Relaxed structures: Ga2Al5N7

Films of Ga2Al5N7 were cut with (001) or (100) faces. Each has the bulk's composition, and bare surfaces. Indices refer to the conventional cell of the ordered crystal (C2/m). On the cubic axes of the simpler crystal in which Al and Ga aren't told apart, (001) is of the type {210} and (100) is of the type {310}. The in-plane lattice was held at the bulk's, and all atoms relaxed.

Ga2Al5N7 (C2/m), relaxed in PBEsol:
{"group": "C2/m", "cell": {"a": 9.166, "b": 4.096, "c": 6.485, "beta": 98.1}, "sites": [["Al", "2c", 0, 0, 0.5], ["Al", "4i", 0.0736, 0.5, 0.2173], ["Al", "4i", 0.2123, 0.5, 0.6413], ["Ga", "4i", 0.1419, 0, 0.9281], ["N", "2d", 0, 0.5, 0.5], ["N", "4i", 0.0756, 0, 0.2228], ["N", "4i", 0.138, 0.5, 0.9256], ["N", "4i", 0.215, 0, 0.6391]]}

Ga2Al5N7 (C2/m), relaxed in r2SCAN+D3(BJ)+SOC:
{"group": "C2/m", "cell": {"a": 9.118, "b": 4.075, "c": 6.452, "beta": 98.1}, "sites": [["Al", "2c", 0, 0, 0.5], ["Al", "4i", 0.0734, 0.5, 0.2175], ["Al", "4i", 0.2125, 0.5, 0.6411], ["Ga", "4i", 0.142, 0, 0.9281], ["N", "2d", 0, 0.5, 0.5], ["N", "4i", 0.0756, 0, 0.2228], ["N", "4i", 0.138, 0.5, 0.9256], ["N", "4i", 0.2151, 0, 0.6392]]}

The (001) surface of Ga2Al5N7 (C2/m), 12.8 Å film, relaxed in HSE06:
28
Lattice="4.0825 0 0 -2.0413 4.5673 0 0 0 24.9181" pbc="T T F"
Ga 0 1.14 6.537
N 2.041 1.157 6.526
N 2.041 4.077 7.54
Al 0 4.131 7.587
Al 2.041 2.278 8.208
N 0 2.296 8.263
Al 0 0.436 9.283
N 2.041 0.454 9.303
N 2.041 3.174 10.146
Al 0 3.202 10.179
N 0 1.404 11.023
Al 2.041 1.391 11.055
N 0 4.149 11.99
Ga 2.041 4.109 11.994
N 2.041 2.239 12.928
Ga 0 2.278 12.925
N 0 0.416 13.895
Al 2.041 0.43 13.863
Al 2.041 3.186 14.739
N 0 3.214 14.772
Al 0 1.385 15.635
N 2.041 1.367 15.615
Al 0 4.11 16.711
N 2.041 4.092 16.655
Al 2.041 2.257 17.331
N 0 2.311 17.378
Ga 0 0.68 18.381
N 2.041 0.664 18.392

The (001) surface of Ga2Al5N7 (C2/m), 12.8 Å film, relaxed in PBEsol:
28
Lattice="4.0955 0 0 -2.0478 4.5831 0 0 0 24.9181" pbc="T T F"
Ga 0 1.149 6.508
N 2.048 1.159 6.517
N 2.048 4.091 7.521
Al 0 4.135 7.565
Al 2.048 2.281 8.199
N 0 2.299 8.26
Al 0 0.441 9.269
N 2.048 0.456 9.293
N 2.048 3.186 10.136
Al 0 3.217 10.173
N 0 1.41 11.02
Al 2.048 1.398 11.053
Ga 2.048 4.125 11.992
N 0 4.164 11.989
N 2.048 2.246 12.929
Ga 0 2.285 12.926
N 0 0.417 13.898
Al 2.048 0.429 13.866
Al 2.048 3.193 14.745
N 0 3.224 14.782
Al 0 1.385 15.649
N 2.048 1.371 15.625
Al 0 4.129 16.719
N 2.048 4.111 16.659
N 0 2.319 17.397
Al 2.048 2.275 17.353
Ga 0 0.678 18.41
N 2.048 0.668 18.401

The (001) surface of Ga2Al5N7 (C2/m), 12.8 Å film, relaxed in r2SCAN:
28
Lattice="4.0898 0 0 -2.0449 4.5761 0 0 0 24.9181" pbc="T T F"
Ga 0 1.14 6.517
N 2.045 1.154 6.524
N 2.045 4.085 7.532
Al 0 4.13 7.575
Al 2.045 2.282 8.198
N 0 2.297 8.26
Al 0 0.438 9.275
N 2.045 0.452 9.296
N 2.045 3.18 10.142
Al 0 3.209 10.177
N 0 1.407 11.019
Al 2.045 1.394 11.051
Ga 2.045 4.118 11.993
N 0 4.158 11.989
N 2.045 2.243 12.929
Ga 0 2.283 12.925
N 0 0.417 13.899
Al 2.045 0.43 13.867
Al 2.045 3.191 14.741
N 0 3.22 14.776
Al 0 1.386 15.643
N 2.045 1.372 15.622
Al 0 4.119 16.72
N 2.045 4.103 16.658
Al 2.045 2.27 17.343
N 0 2.315 17.386
Ga 0 0.684 18.402
N 2.045 0.67 18.394

The (001) surface of Ga2Al5N7 (C2/m), 12.8 Å film, relaxed in r2SCAN+D3(BJ)+SOC:
28
Lattice="4.075 0 0 -2.0375 4.5592 0 0 0 24.9181" pbc="T T F"
Ga 0 1.136 6.526
N 2.037 1.15 6.533
N 2.037 4.066 7.541
Al 0 4.11 7.585
Al 2.037 2.269 8.215
N 0 2.284 8.275
Al 0 0.437 9.283
N 2.037 0.451 9.303
N 2.037 3.168 10.148
Al 0 3.197 10.183
N 0 1.401 11.025
Al 2.037 1.388 11.057
N 0 4.142 11.99
Ga 2.037 4.103 11.994
N 2.037 2.234 12.928
Ga 0 2.274 12.924
N 0 0.416 13.894
Al 2.037 0.429 13.861
Al 2.037 3.18 14.735
N 0 3.209 14.77
Al 0 1.381 15.635
N 2.037 1.367 15.615
N 2.037 4.092 16.643
Al 0 4.108 16.703
Al 2.037 2.266 17.333
N 0 2.311 17.377
Ga 0 0.681 18.392
N 2.037 0.667 18.385

The (100) surface of Ga2Al5N7 (C2/m), 9.1 Å film, relaxed in HSE06 (doubtful: the cells may differ in a second way, such as a distortion that only some of them made, so their differences needn't come from the stated change):
28
Lattice="4.0825 0 0 0 6.4635 0 0 0 21.4386" pbc="T T F"
N 2.041 1.438 5.752
Al 0 1.399 5.92
N 0 6.334 7.131
Ga 2.041 6.362 7.115
Al 2.041 2.715 7.275
N 0 2.763 7.272
N 2.041 4.535 7.951
Al 0 4.573 7.982
Al 0 1.263 8.531
N 2.041 1.267 8.561
N 0 4.754 9.967
Ga 2.041 4.76 9.996
N 0 1.401 10.382
Al 2.041 1.382 10.402
Al 0 3.151 11.036
N 2.041 3.132 11.056
Ga 0 6.237 11.443
N 2.041 6.242 11.472
N 0 3.266 12.878
Al 2.041 3.271 12.907
Al 2.041 6.424 13.457
N 0 6.461 13.488
Al 0 1.818 14.164
N 2.041 1.77 14.166
Ga 0 4.635 14.324
N 2.041 4.662 14.307
Al 2.041 3.135 15.519
N 0 3.096 15.686

The (100) surface of Ga2Al5N7 (C2/m), 9.1 Å film, relaxed in PBEsol (doubtful: the cells may differ in a second way, such as a distortion that only some of them made, so their differences needn't come from the stated change):
28
Lattice="4.0955 0 0 0 6.4851 0 0 0 21.4386" pbc="T T F"
N 2.048 1.424 5.747
Al 0 1.382 5.903
N 0 6.332 7.117
Ga 2.048 6.359 7.101
N 0 2.745 7.275
Al 2.048 2.699 7.277
N 2.048 4.53 7.939
Al 0 4.569 7.969
Al 0 1.231 8.536
N 2.048 1.236 8.565
N 0 4.78 9.953
Ga 2.048 4.788 9.982
N 0 1.398 10.397
Al 2.048 1.379 10.414
N 2.048 3.15 11.041
Al 0 3.169 11.025
Ga 0 6.246 11.456
N 2.048 6.253 11.486
N 0 3.312 12.874
Al 2.048 3.317 12.903
N 0 0.019 13.5
Al 2.048 6.465 13.47
Al 0 1.85 14.162
N 2.048 1.804 14.163
Ga 0 4.674 14.337
N 2.048 4.702 14.322
Al 2.048 3.167 15.535
N 0 3.125 15.692

The (100) surface of Ga2Al5N7 (C2/m), 9.1 Å film, relaxed in r2SCAN (doubtful: the cells may differ in a second way, such as a distortion that only some of them made, so their differences needn't come from the stated change):
28
Lattice="4.0898 0 0 0 6.4761 0 0 0 21.4386" pbc="T T F"
N 2.045 1.443 5.749
Al 0 1.402 5.909
N 0 6.35 7.131
Ga 2.045 6.374 7.112
Al 2.045 2.725 7.27
N 0 2.769 7.269
N 2.045 4.545 7.949
Al 0 4.584 7.978
Al 0 1.268 8.529
N 2.045 1.274 8.557
N 0 4.761 9.966
Ga 2.045 4.77 9.998
N 0 1.405 10.382
Al 2.045 1.386 10.4
Al 0 3.157 11.038
N 2.045 3.138 11.056
Ga 0 6.248 11.441
N 2.045 6.258 11.472
N 0 3.269 12.882
Al 2.045 3.274 12.91
Al 2.045 6.434 13.461
N 0 6.473 13.489
Al 0 1.818 14.168
N 2.045 1.773 14.17
Ga 0 4.645 14.327
N 2.045 4.669 14.307
Al 2.045 3.14 15.53
N 0 3.099 15.69

The (100) surface of Ga2Al5N7 (C2/m), 9.1 Å film, relaxed in r2SCAN+D3(BJ)+SOC (doubtful: the cells may differ in a second way, such as a distortion that only some of them made, so their differences needn't come from the stated change):
28
Lattice="4.075 0 0 0 6.4521 0 0 0 21.4386" pbc="T T F"
N 2.037 1.429 5.752
Al 0 1.387 5.914
N 0 6.31 7.13
Ga 2.037 6.334 7.111
N 0 2.745 7.279
Al 2.037 2.701 7.279
N 2.037 4.515 7.955
Al 0 4.554 7.982
Al 0 1.245 8.535
N 2.037 1.248 8.563
N 0 4.748 9.963
Ga 2.037 4.756 9.994
N 0 1.397 10.386
Al 2.037 1.377 10.404
Al 0 3.148 11.035
N 2.037 3.128 11.053
Ga 0 6.221 11.445
N 2.037 6.23 11.476
N 0 3.277 12.875
Al 2.037 3.28 12.903
N 0 0.01 13.484
Al 2.037 6.423 13.456
Al 0 1.824 14.159
N 2.037 1.781 14.16
Ga 0 4.644 14.328
N 2.037 4.667 14.309
Al 2.037 3.138 15.525
N 0 3.096 15.687
